Relaxed structures: Mg2RuH6

Films of Mg2RuH6 with (111) faces were cut to different thicknesses. Each has the bulk's composition, and bare surfaces. The in-plane lattice was held at the bulk's, and all atoms relaxed.

The (111) surface of Mg2RuH6 (Fm-3m), 3.8 Å film, relaxed in HSE06:
9
Lattice="4.6577 0 0 -2.3288 4.0336 0 0 0 14.934" pbc="T T F"
H -1.126 2.039 6.4
H 1.126 2.039 6.4
H 0 3.989 6.4
Mg 0 0 6.889
Ru 0 2.689 7.467
Mg 2.329 1.345 8.045
H 0 1.389 8.534
H -1.126 3.339 8.534
H 1.126 3.339 8.534

The (111) surface of Mg2RuH6 (Fm-3m), 3.8 Å film, relaxed in PBEsol:
9
Lattice="4.6514 0 0 -2.3257 4.0283 0 0 0 14.934" pbc="T T F"
H -1.117 2.041 6.382
H 1.117 2.041 6.382
H 0 3.975 6.382
Mg 0 0 6.881
Ru 0 2.686 7.467
Mg 2.326 1.343 8.053
H 0 1.396 8.552
H -1.117 3.33 8.552
H 1.117 3.33 8.552

The (111) surface of Mg2RuH6 (Fm-3m), 3.8 Å film, relaxed in r2SCAN:
9
Lattice="4.6714 0 0 -2.3357 4.0456 0 0 0 14.934" pbc="T T F"
H -1.127 2.047 6.4
H 1.127 2.047 6.4
H 0 3.998 6.4
Mg 0 0 6.886
Ru 0 2.697 7.467
Mg 2.336 1.349 8.048
H 0 1.396 8.534
H -1.127 3.348 8.534
H 1.127 3.348 8.534

The (111) surface of Mg2RuH6 (Fm-3m), 7.6 Å film, relaxed in HSE06:
18
Lattice="4.6577 0 0 -2.3288 4.0336 0 0 0 18.7319" pbc="T T F"
H -1.142 2.03 6.421
H 1.142 2.03 6.421
H 0 4.007 6.421
Mg 0 0 6.804
Ru 0 2.689 7.46
H 0 1.34 8.446
Mg 2.329 1.345 8.384
H -1.169 3.364 8.446
H 1.169 3.364 8.446
H 1.16 0.67 10.286
H 3.497 0.67 10.286
Mg 0 2.689 10.348
H 2.329 2.694 10.286
Ru 2.329 1.345 11.272
Mg 0 0 11.928
H 2.329 0.026 12.31
H 1.187 2.004 12.31
H 3.47 2.004 12.31

The (111) surface of Mg2RuH6 (Fm-3m), 7.6 Å film, relaxed in PBEsol:
18
Lattice="4.6514 0 0 -2.3257 4.0283 0 0 0 18.7319" pbc="T T F"
H -1.14 2.028 6.411
H 1.14 2.028 6.411
H 0 4.001 6.411
Mg 0 0 6.799
Ru 0 2.686 7.46
Mg 2.326 1.343 8.388
H 0 1.336 8.457
H -1.169 3.36 8.457
H 1.169 3.36 8.457
H 1.157 0.668 10.275
H 3.494 0.668 10.275
Mg 0 2.686 10.344
H 2.326 2.692 10.275
Ru 2.326 1.343 11.272
Mg 0 0 11.933
H 2.326 0.027 12.321
H 1.186 2.001 12.321
H 3.465 2.001 12.321

The (111) surface of Mg2RuH6 (Fm-3m), 7.6 Å film, relaxed in r2SCAN:
18
Lattice="4.6714 0 0 -2.3357 4.0456 0 0 0 18.7319" pbc="T T F"
H -1.142 2.038 6.415
H 1.142 2.038 6.415
H 0 4.016 6.415
Mg 0 0 6.799
Ru 0 2.697 7.453
H 0 1.346 8.437
Mg 2.336 1.349 8.389
H -1.17 3.372 8.437
H 1.17 3.372 8.437
H 1.166 0.673 10.295
H 3.505 0.673 10.295
Mg 0 2.697 10.343
H 2.336 2.699 10.295
Ru 2.336 1.349 11.279
Mg 0 0 11.933
H 2.336 0.03 12.317
H 1.193 2.008 12.317
H 3.478 2.008 12.317

The (111) surface of Mg2RuH6 (Fm-3m), 11.4 Å film, relaxed in HSE06:
27
Lattice="4.6577 0 0 -2.3288 4.0336 0 0 0 22.5299" pbc="T T F"
H -1.142 2.03 6.419
H 1.142 2.03 6.419
H 0 4.007 6.419
Mg 0 0 6.801
Ru 0 2.689 7.457
H 0 1.339 8.443
Mg 2.329 1.345 8.391
H -1.17 3.364 8.443
H 1.17 3.364 8.443
H 1.15 0.664 10.301
H 3.507 0.664 10.301
Mg 0 2.689 10.322
H 2.329 2.705 10.301
Ru 2.329 1.345 11.265
Mg 0 0 12.208
H -1.15 2.025 12.229
H 1.15 2.025 12.229
H 0 4.017 12.229
Mg 2.329 1.345 14.139
H 0 1.351 14.087
H -1.159 3.358 14.087
H 1.159 3.358 14.087
Ru 0 0 15.073
Mg 0 2.689 15.729
H 1.142 0.659 16.111
H 3.516 0.659 16.111
H 2.329 2.716 16.111

The (111) surface of Mg2RuH6 (Fm-3m), 11.4 Å film, relaxed in PBEsol:
27
Lattice="4.6514 0 0 -2.3257 4.0283 0 0 0 22.5299" pbc="T T F"
H -1.139 2.028 6.412
H 1.139 2.028 6.412
H 0 4.001 6.412
Mg 0 0 6.799
Ru 0 2.686 7.46
Mg 2.326 1.343 8.398
H 0 1.334 8.456
H -1.17 3.361 8.456
H 1.17 3.361 8.456
H 1.143 0.66 10.296
H 3.509 0.66 10.296
Mg 0 2.686 10.322
H 2.326 2.709 10.296
Ru 2.326 1.343 11.265
Mg 0 0 12.208
H -1.143 2.026 12.234
H 1.143 2.026 12.234
H 0 4.005 12.234
Mg 2.326 1.343 14.132
H 0 1.351 14.074
H -1.156 3.353 14.074
H 1.156 3.353 14.074
Ru 0 0 15.07
Mg 0 2.686 15.731
H 1.139 0.658 16.118
H 3.512 0.658 16.118
H 2.326 2.713 16.118

The (111) surface of Mg2RuH6 (Fm-3m), 11.4 Å film, relaxed in r2SCAN:
27
Lattice="4.6714 0 0 -2.3357 4.0456 0 0 0 22.5299" pbc="T T F"
H -1.142 2.038 6.407
H 1.142 2.038 6.407
H 0 4.016 6.407
Mg 0 0 6.79
Ru 0 2.697 7.445
H 0 1.345 8.428
Mg 2.336 1.349 8.387
H -1.171 3.373 8.428
H 1.171 3.373 8.428
H 1.157 0.668 10.302
H 3.514 0.668 10.302
Mg 0 2.697 10.317
H 2.336 2.71 10.302
Ru 2.336 1.349 11.265
Mg 0 0 12.213
H -1.157 2.029 12.228
H 1.157 2.029 12.228
H 0 4.033 12.228
Mg 2.336 1.349 14.143
H 0 1.352 14.101
H -1.165 3.37 14.101
H 1.165 3.37 14.101
Ru 0 0 15.085
Mg 0 2.697 15.74
H 1.142 0.659 16.123
H 3.529 0.659 16.123
H 2.336 2.727 16.123

The (111) surface of Mg2RuH6 (Fm-3m), 15.2 Å film, relaxed in HSE06:
36
Lattice="4.6577 0 0 -2.3288 4.0336 0 0 0 26.3279" pbc="T T F"
H -1.142 2.03 6.417
H 1.142 2.03 6.417
H 0 4.007 6.417
Mg 0 0 6.798
Ru 0 2.689 7.455
H 0 1.339 8.44
Mg 2.329 1.345 8.388
H -1.17 3.364 8.44
H 1.17 3.364 8.44
H 1.15 0.664 10.299
H 3.507 0.664 10.299
Mg 0 2.689 10.319
H 2.329 2.705 10.299
Ru 2.329 1.345 11.262
Mg 0 0 12.213
H -1.149 2.026 12.226
H 1.149 2.026 12.226
H 0 4.016 12.226
Mg 2.329 1.345 14.115
H 0 1.362 14.102
H -1.149 3.353 14.102
H 1.149 3.353 14.102
Ru 0 0 15.065
H 1.179 0.68 16.029
H 3.479 0.68 16.029
Mg 0 2.689 16.009
H 2.329 2.673 16.029
Mg 0 0 17.94
H 2.329 0.006 17.888
H 1.17 2.014 17.888
H 3.488 2.014 17.888
Ru 0 2.689 18.873
Mg 2.329 1.345 19.529
H 0 1.371 19.911
H -1.142 3.348 19.911
H 1.142 3.348 19.911

The (111) surface of Mg2RuH6 (Fm-3m), 15.2 Å film, relaxed in PBEsol:
36
Lattice="4.6514 0 0 -2.3257 4.0283 0 0 0 26.3279" pbc="T T F"
H -1.14 2.028 6.412
H 1.14 2.028 6.412
H 0 4.001 6.412
Mg 0 0 6.799
Ru 0 2.686 7.46
Mg 2.326 1.343 8.396
H 0 1.335 8.456
H -1.17 3.361 8.456
H 1.17 3.361 8.456
H 1.143 0.66 10.297
H 3.509 0.66 10.297
Mg 0 2.686 10.323
H 2.326 2.709 10.297
Ru 2.326 1.343 11.265
Mg 0 0 12.214
H -1.141 2.026 12.232
H 1.141 2.026 12.232
H 0 4.004 12.232
Mg 2.326 1.343 14.114
H 0 1.367 14.096
H -1.141 3.345 14.096
H 1.141 3.345 14.096
Ru 0 0 15.063
H 1.183 0.683 16.031
H 3.468 0.683 16.031
Mg 0 2.686 16.005
H 2.326 2.662 16.031
Mg 0 0 17.932
H 2.326 0.008 17.872
H 1.17 2.01 17.872
H 3.482 2.01 17.872
Ru 0 2.686 18.868
Mg 2.326 1.343 19.529
H 0 1.37 19.916
H -1.14 3.343 19.916
H 1.14 3.343 19.916

The (111) surface of Mg2RuH6 (Fm-3m), 15.2 Å film, relaxed in r2SCAN:
36
Lattice="4.6714 0 0 -2.3357 4.0456 0 0 0 26.3279" pbc="T T F"
H -1.142 2.038 6.399
H 1.142 2.038 6.399
H 0 4.016 6.399
Mg 0 0 6.782
Ru 0 2.697 7.437
H 0 1.345 8.421
Mg 2.336 1.349 8.379
H -1.171 3.373 8.421
H 1.171 3.373 8.421
H 1.157 0.668 10.293
H 3.514 0.668 10.293
Mg 0 2.697 10.309
H 2.336 2.709 10.293
Ru 2.336 1.349 11.257
Mg 0 0 12.21
H -1.156 2.029 12.22
H 1.156 2.029 12.22
H 0 4.032 12.22
Mg 2.336 1.349 14.117
H 0 1.362 14.108
H -1.156 3.365 14.108
H 1.156 3.365 14.108
Ru 0 0 15.071
H 1.178 0.68 16.035
H 3.493 0.68 16.035
Mg 0 2.697 16.019
H 2.336 2.685 16.035
Mg 0 0 17.949
H 2.336 0.003 17.907
H 1.171 2.021 17.907
H 3.501 2.021 17.907
Ru 0 2.697 18.891
Mg 2.336 1.349 19.546
H 0 1.378 19.929
H -1.142 3.356 19.929
H 1.142 3.356 19.929
